Computed properties of Ru4Cu5Al3 (P3m1)

This crystal was derived from Ag4Cu5Al3 (P3m1; itself made from Cu3Al by substitution) by replacing Ag by Ru.

The geometry is from r2SCAN (our DFT code, 500 eV cutoff) under symmetry constraints. Single-point runs followed with the hybrid HISS+SOC (our DFT code). Values from the hybrid HSE06 (our DFT code) and the machine-learned potential MACE-MPA-0 follow a separate relaxation.

Computing times, on virtual CPUs of a shared AMD EPYC server
Method | k-points | One run
r2SCAN (our DFT code) | 9×9×3 | 83 s on 1 CPU
r2SCAN (VASP) | 9×9×3 | not given
r2SCAN+rVV10 (our DFT code) | 9×9×3 | 51 s on 1 CPU
HISS+SOC (our DFT code) | 9×9×3 | 8.8 min on 16 CPUs
HSE06 (our DFT code) | 9×9×3 | 1.7 min on 8 CPUs
MACE-MPA-0 | n/a | under 1 s on 1 CPU
PBEsol+DMFT (w2dynamics) | 10×10×4 | not given
One run is the wall time to compute the 12-atom cell from scratch, at fixed geometry with those k-points, plus any analysis of its bands, orbitals and charges, which differs between methods. DMFT's k-points and times are for primitive cells, which can have fewer atoms, and one run covers its bands and all the iterations of its loop.

A machine-learned potential finds that this structure, once disturbed, distorts and gains at least 11 meV per atom. HSE06 tends to make a metal's bands too wide and its moments too large, so a GGA is often nearer to measurement. HISS+SOC tends to make a metal's bands too wide and its moments too large, so a GGA is often nearer to measurement. HISS is a doubly range-separated hybrid on PBE, with exact exchange only at middle range. The density of states is a broadened average over interpolated bands, and can be 20% or more from the value at the Fermi level itself.

The crystal is trigonal (P3m1). Its primitive cell in POSCAR format:
Ru4Cu5Al3
1.0
4.1649 0 0
-2.0825 3.6069 0
0 0 10.269
Al Cu Ru
3 5 4
Direct
0 0 0.9972
0.6667 0.3333 0.3286
0.3333 0.6667 0.6714
0.3333 0.6667 0.1698
0 0 0.2356
0.6667 0.3333 0.5972
0.6667 0.3333 0.8369
0.3333 0.6667 0.9194
0.6667 0.3333 0.0819
0 0 0.4934
0.3333 0.6667 0.4254
0 0 0.7433

Formation energy (eV/atom): r2SCAN gives −0.136, HSE06 gives −0.154, MACE-MPA-0 gives −0.124
Volume per atom (Å³): r2SCAN gives 12.86, HSE06 gives 12.91, MACE-MPA-0 gives 13.15
Density of states within 0.4 eV of E_F (states/eV per atom): r2SCAN gives 0.63, HSE06 gives 0.44, HISS+SOC gives 0.40

It has no band gap in r2SCAN, and the states at the Fermi level are mainly Ru d. It has none in HISS+SOC or HSE06 either. Dynamical mean-field theory (PBEsol+DMFT in w2dynamics; U = 4.7 eV and J = 0.62 eV on Ru d) describes the paramagnet at 600 K. Such results depend on U and J. The paramagnet is a Fermi liquid. It has a mass enhancement of 1.2 and no large unscreened d moment.